Relaxed structures: GeSiCSn

In GeSiCSn, every Ge atom was replaced by Zr, Ta or Pb. Each began in the structure of GeSiCSn, and the atoms and the lattice relaxed within its symmetry.

GeSiCSn (P3m1), unstable to distortion according to a learned potential, relaxed in PBE (VASP):
{"group": "P3m1", "cell": {"a": 3.107, "c": 16.776}, "sites": [["C", "1a", 0, 0, 0.2871], ["C", "1c", "2/3", "1/3", 0.4368], ["Ge", "1b", "1/3", "2/3", 0.7608], ["Ge", "1c", "2/3", "1/3", 0.1019], ["Si", "1a", 0, 0, 0.4031], ["Si", "1c", "2/3", "1/3", 0.2518], ["Sn", "1b", "1/3", "2/3", 0.9366], ["Sn", "1c", "2/3", "1/3", 0.5738]]}

ZrSiCSn (P3m1), unstable to distortion according to a learned potential, relaxed in PBE (VASP):
{"group": "P3m1", "cell": {"a": 3.172, "c": 16.132}, "sites": [["C", "1a", 0, 0, 0.2976], ["C", "1c", "2/3", "1/3", 0.4524], ["Si", "1a", 0, 0, 0.415], ["Si", "1c", "2/3", "1/3", 0.2565], ["Sn", "1b", "1/3", "2/3", 0.9212], ["Sn", "1c", "2/3", "1/3", 0.5898], ["Zr", "1b", "1/3", "2/3", 0.7397], ["Zr", "1c", "2/3", "1/3", 0.0798]]}

TaSiCSn (P3m1), unstable to distortion according to a learned potential, relaxed in PBE (VASP):
{"group": "P3m1", "cell": {"a": 3.095, "c": 15.737}, "sites": [["C", "1a", 0, 0, 0.2938], ["C", "1c", "2/3", "1/3", 0.4532], ["Si", "1a", 0, 0, 0.4137], ["Si", "1c", "2/3", "1/3", 0.2506], ["Sn", "1b", "1/3", "2/3", 0.9239], ["Sn", "1c", "2/3", "1/3", 0.5938], ["Ta", "1b", "1/3", "2/3", 0.7428], ["Ta", "1c", "2/3", "1/3", 0.0802]]}

PbSiCSn (P3m1), unstable to distortion according to a learned potential, relaxed in PBE (VASP):
{"group": "P3m1", "cell": {"a": 3.205, "c": 18.033}, "sites": [["C", "1a", 0, 0, 0.2957], ["C", "1c", "2/3", "1/3", 0.4341], ["Pb", "1b", "1/3", "2/3", 0.7521], ["Pb", "1c", "2/3", "1/3", 0.1075], ["Si", "1a", 0, 0, 0.4041], ["Si", "1c", "2/3", "1/3", 0.2643], ["Sn", "1b", "1/3", "2/3", 0.9326], ["Sn", "1c", "2/3", "1/3", 0.5616]]}

TaSiCSn (P3m1), held on the lattice of GeSiCSn, relaxed in PBE (VASP):
{"group": "P3m1", "cell": {"a": 3.111, "c": 16.768}, "sites": [["C", "1a", 0, 0, 0.2957], ["C", "1c", "2/3", "1/3", 0.4486], ["Si", "1a", 0, 0, 0.4113], ["Si", "1c", "2/3", "1/3", 0.2541], ["Sn", "1b", "1/3", "2/3", 0.9273], ["Sn", "1c", "2/3", "1/3", 0.5882], ["Ta", "1b", "1/3", "2/3", 0.7403], ["Ta", "1c", "2/3", "1/3", 0.0865]]}
